Relaxed structures: Mg2CdZnO4

In Mg2CdZnO4, every Cd atom was replaced by Cu or Ge. Each began in the structure of Mg2CdZnO4, and the atoms and the lattice relaxed within its symmetry.

Mg2GeZnO4 (R3m), held on the lattice of Mg2CdZnO4, relaxed in PBE:
{"group": "R3m", "cell": {"a": 3.102, "c": 30.852}, "sites": [["Ge", "3a", 0, 0, 0.2498], ["Mg", "3a", 0, 0, 0.4954], ["Mg", "3a", 0, 0, 0.7502], ["O", "3a", 0, 0, 0.1226], ["O", "3a", 0, 0, 0.3785], ["O", "3a", 0, 0, 0.6325], ["O", "3a", 0, 0, 0.8659], ["Zn", "3a", 0, 0, 0.0049]]}
